Relaxed structures: LiPt7

In LiPt7, every Li atom was replaced by Cu, Ga or Sb. Each began in the structure of LiPt7, and the atoms and the lattice relaxed within its symmetry.

GaPt7 (Fm-3m), held on the lattice of LiPt7, relaxed in PBEsol (Quantum ESPRESSO):
{"group": "Fm-3m", "cell": {"a": 7.745}, "sites": [["Ga", "4b", 0, 0, 0.5], ["Pt", "4a", 0, 0, 0], ["Pt", "24d", 0, 0.25, 0.25]]}
